Relaxed structures: InGaAs2

In InGaAs2, one In atom in 7 was replaced by Ge, Cd or Hg. All runs used one cell of 28 atoms, in which the atoms and the lattice relaxed.

Ge substituting for In in InGaAs2 (R3m), 1 in 7, relaxed in PBE (GPAW):
{"group": "R3", "cell": {"a": 11.146, "c": 20.72}, "sites": [["As", "3a", 0, 0, 0.3528], ["As", "3a", 0, 0, 0.8564], ["As", "9b", 0.0475, 0.8089, 0.5279], ["As", "9b", 0.0518, 0.8137, 0.0181], ["As", "9b", 0.1416, 0.429, 0.8629], ["As", "9b", 0.1507, 0.4396, 0.3539], ["Ga", "3a", 0, 0, 0.2325], ["Ga", "9b", 0.0485, 0.81, 0.8974], ["Ga", "9b", 0.1453, 0.432, 0.232], ["Ge", "3a", 0, 0, 0.7317], ["In", "9b", 0.048, 0.8075, 0.3992], ["In", "9b", 0.1458, 0.4266, 0.7341]]}

Cd substituting for In in InGaAs2 (R3m), 1 in 7, relaxed in PBE (GPAW):
{"group": "R3", "cell": {"a": 11.124, "c": 20.856}, "sites": [["As", "3a", 0, 0, 0.3514], ["As", "3a", 0, 0, 0.862], ["As", "9b", 0.0475, 0.8079, 0.0191], ["As", "9b", 0.0483, 0.8099, 0.5279], ["As", "9b", 0.1435, 0.4278, 0.8606], ["As", "9b", 0.1455, 0.4323, 0.3513], ["Cd", "3a", 0, 0, 0.7363], ["Ga", "3a", 0, 0, 0.2314], ["Ga", "9b", 0.0466, 0.8107, 0.8994], ["Ga", "9b", 0.142, 0.4271, 0.2324], ["In", "9b", 0.0514, 0.8115, 0.3998], ["In", "9b", 0.1409, 0.4268, 0.7325]]}

Hg substituting for In in InGaAs2 (R3m), 1 in 7, relaxed in PBE (GPAW):
{"group": "R3", "cell": {"a": 11.131, "c": 20.867}, "sites": [["As", "3a", 0, 0, 0.3513], ["As", "3a", 0, 0, 0.8633], ["As", "9b", 0.0477, 0.808, 0.0191], ["As", "9b", 0.0482, 0.81, 0.5277], ["As", "9b", 0.1435, 0.4279, 0.8605], ["As", "9b", 0.1451, 0.4319, 0.3511], ["Ga", "3a", 0, 0, 0.2313], ["Ga", "9b", 0.0469, 0.8098, 0.8995], ["Ga", "9b", 0.1421, 0.4273, 0.2322], ["Hg", "3a", 0, 0, 0.738], ["In", "9b", 0.0513, 0.8114, 0.3996], ["In", "9b", 0.1413, 0.4269, 0.7324]]}
